Relaxed structures: BaAu2O4

In BaAu2O4, a fraction x of the Ba atoms was replaced by Sr. Every composition used one cell of 14 atoms with 2 of these sites, and the atoms and the lattice relaxed.

BaAu2O4 (I41/a), relaxed in PBE (VASP):
{"group": "I4_1/a", "origin": 2, "cell": {"a": 6.574, "c": 10.347}, "sites": [["Au", "8c", 0, 0, 0], ["Ba", "4b", 0, 0.25, 0.625], ["O", "16f", 0.1513, 0.4855, 0.8294]]}

SrAu2O4 (I41/a), relaxed in PBE (VASP):
{"group": "I4_1/a", "origin": 2, "cell": {"a": 6.3, "c": 10.273}, "sites": [["Au", "8c", 0, 0, 0], ["O", "16f", 0.1535, 0.4699, 0.8273], ["Sr", "4b", 0, 0.25, 0.625]]}
